Relaxed structures: HfO2

In HfO2, one Hf atom in 8 was replaced by Zr or Ta. All runs used one cell of 24 atoms, in which the atoms and the lattice relaxed.

Zr substituting for Hf in HfO2 (P42/nmc), 1 in 8, relaxed in PBE (VASP):
{"group": "I-4m2", "cell": {"a": 7.186, "c": 10.47}, "sites": [["Hf", "2d", 0, 0.5, 0.75], ["Hf", "4e", 0, 0, 0.2507], ["Hf", "8g", 0.2498, 0.2498, 0], ["O", "8i", 0, 0.2481, 0.1519], ["O", "8i", 0, 0.2494, 0.403], ["O", "8i", 0, 0.2496, 0.6529], ["O", "8i", 0, 0.252, 0.9028], ["Zr", "2c", 0, 0.5, 0.25]]}
